Relaxed structures: ScGaAl4N6

In ScGaAl4N6, every Sc atom was replaced by Y or In. Each began in the structure of ScGaAl4N6, and the atoms and the lattice relaxed within its symmetry.

ScGaAl4N6 (Cm), relaxed in PBEsol (VASP):
{"group": "Cm", "cell": {"a": 11.571, "b": 3.184, "c": 7.5, "beta": 103.52}, "sites": [["Al", "2a", 0.0588, 0.5, 0.1168], ["Al", "2a", 0.1099, 0.5, 0.7158], ["Al", "2a", 0.2178, 0, 0.441], ["Al", "2a", 0.4457, 0.5, 0.387], ["Ga", "2a", 0.2772, 0, 0.0625], ["N", "2a", 0.0214, 0, 0.6423], ["N", "2a", 0.0728, 0, 0.2598], ["N", "2a", 0.1796, 0.5, 0.9774], ["N", "2a", 0.2286, 0.5, 0.5805], ["N", "2a", 0.3508, 0, 0.3261], ["N", "2a", 0.4118, 0, 0.9503], ["Sc", "2a", 0.3857, 0.5, 0.7805]]}

YGaAl4N6 (Cm), relaxed in PBEsol (VASP):
{"group": "Cm", "cell": {"a": 11.766, "b": 3.225, "c": 7.607, "beta": 103.48}, "sites": [["Al", "2a", 0.0603, 0.5, 0.12], ["Al", "2a", 0.1111, 0.5, 0.7089], ["Al", "2a", 0.2158, 0, 0.4378], ["Al", "2a", 0.4469, 0.5, 0.3836], ["Ga", "2a", 0.2752, 0, 0.0681], ["N", "2a", 0.0265, 0, 0.6352], ["N", "2a", 0.0741, 0, 0.258], ["N", "2a", 0.1783, 0.5, 0.975], ["N", "2a", 0.2234, 0.5, 0.5703], ["N", "2a", 0.3509, 0, 0.3297], ["N", "2a", 0.4119, 0, 0.9706], ["Y", "2a", 0.3858, 0.5, 0.7827]]}

InGaAl4N6 (Cm), relaxed in PBEsol (VASP):
{"group": "Cm", "cell": {"a": 11.71, "b": 3.184, "c": 7.572, "beta": 104.88}, "sites": [["Al", "2a", 0.057, 0.5, 0.1179], ["Al", "2a", 0.1141, 0.5, 0.7156], ["Al", "2a", 0.2192, 0, 0.4398], ["Al", "2a", 0.4463, 0.5, 0.3844], ["Ga", "2a", 0.2732, 0, 0.0628], ["In", "2a", 0.3917, 0.5, 0.7766], ["N", "2a", 0.0276, 0, 0.6373], ["N", "2a", 0.072, 0, 0.2608], ["N", "2a", 0.1742, 0.5, 0.979], ["N", "2a", 0.2278, 0.5, 0.5781], ["N", "2a", 0.3501, 0, 0.3279], ["N", "2a", 0.4069, 0, 0.9597]]}

YGaAl4N6 (Cm), held on the lattice of ScGaAl4N6, relaxed in PBEsol (VASP):
{"group": "Cm", "cell": {"a": 11.571, "b": 3.184, "c": 7.5, "beta": 103.52}, "sites": [["Al", "2a", 0.0609, 0.5, 0.1204], ["Al", "2a", 0.1108, 0.5, 0.7094], ["Al", "2a", 0.2161, 0, 0.4382], ["Al", "2a", 0.4469, 0.5, 0.383], ["Ga", "2a", 0.2743, 0, 0.0685], ["N", "2a", 0.0267, 0, 0.6348], ["N", "2a", 0.0745, 0, 0.2574], ["N", "2a", 0.178, 0.5, 0.9739], ["N", "2a", 0.2233, 0.5, 0.5697], ["N", "2a", 0.3512, 0, 0.3299], ["N", "2a", 0.4117, 0, 0.9718], ["Y", "2a", 0.3857, 0.5, 0.783]]}
